Crystal record: ScNi2P2 (I4/mmm)

The starting structure is a calculated one from the Open Quantum Materials Database.

We optimised the atoms and lattice with plane-wave r2SCAN in our DFT code, keeping the symmetry. We then ran the hybrid HSE06 (our DFT code) on the result. For comparison we relaxed it with PBEsol (our DFT code) and the machine-learned potential PET-OMat-S.

Computing times, on virtual CPUs of a shared AMD EPYC server
Method | k-points | One run
r2SCAN (our DFT code) | 10×10×10 | 30 s on 1 CPU
r2SCAN (VASP) | 10×10×10 | not given
PBEsol (our DFT code) | 10×10×10 | 26 s on 1 CPU
r2SCAN+rVV10 (our DFT code) | 10×10×10 | 22 s on 1 CPU
mTASK (VASP) | 10×10×10 | not given
HSE03 (our DFT code) | 10×10×10 | 32 s on 6 CPUs
HSE06 (our DFT code) | 10×10×10 | 34 s on 6 CPUs
PET-OMat-S | n/a | under 1 s on 1 CPU
PBEsol+DMFT (w2dynamics) | 10×10×10 | not given
One run is the wall time to compute the 5-atom cell from scratch, at fixed geometry with those k-points, plus any analysis of its bands, orbitals and charges, which differs between methods. DMFT's k-points and times are for primitive cells, which can have fewer atoms, and one run covers its bands and all the iterations of its loop.

The properties listed below are for a state with no moment on Ni. The formation energy's elemental references include orthorhombic P. HSE06 tends to make a metal's bands too wide and its moments too large, so a GGA is often nearer to measurement. The density of states is a broadened average over interpolated bands, and can be 20% or more from the value at the Fermi level itself.

The crystal is tetragonal (I4/mmm). Its primitive cell in extended XYZ format, in Å:
5
Lattice="-3.7351 0 0 0 3.7351 0 -1.8675 -1.8675 -4.6238" pbc="T T T"
P -1.868 1.868 -1.102
P -3.735 0 -3.522
Sc 0 0 0
Ni -1.868 0 -2.312
Ni -3.735 1.868 -2.312

At 0 K, PBEsol finds no imaginary vibration at the zone centre.

Formation energy (eV/atom): r2SCAN gives −1.021, PBEsol gives −1.053, PET-OMat-S gives −0.954
Volume per atom (Å³): r2SCAN gives 12.90, PBEsol gives 12.71, PET-OMat-S gives 13.09
Bulk modulus (GPa): PBEsol gives 175, PET-OMat-S gives 157
Density of states at E_F (states/eV per atom): r2SCAN gives 0.28, HSE06 gives 0.20, PBEsol gives 0.29
Shear modulus (GPa): PBEsol gives 84, PET-OMat-S gives 67
Debye temperature from elasticity (K): PBEsol gives 540, PET-OMat-S gives 484
Highest phonon at Γ (cm⁻¹): PBEsol gives 498, PET-OMat-S gives 471

It has no band gap in r2SCAN, and the states at the Fermi level are mainly Ni d and Sc d. It has none in HSE03 or HSE06 either. Dynamical mean-field theory (PBEsol+DMFT in w2dynamics; U = 8.5 eV and J = 0.93 eV on Ni d; a static U of 2 eV on P p) describes the paramagnet at 600 K. Such results depend on U and J, and some true Mott insulators stay metals. The paramagnet is a Fermi liquid. It has a mass enhancement of 1.1 and no large unscreened d moment.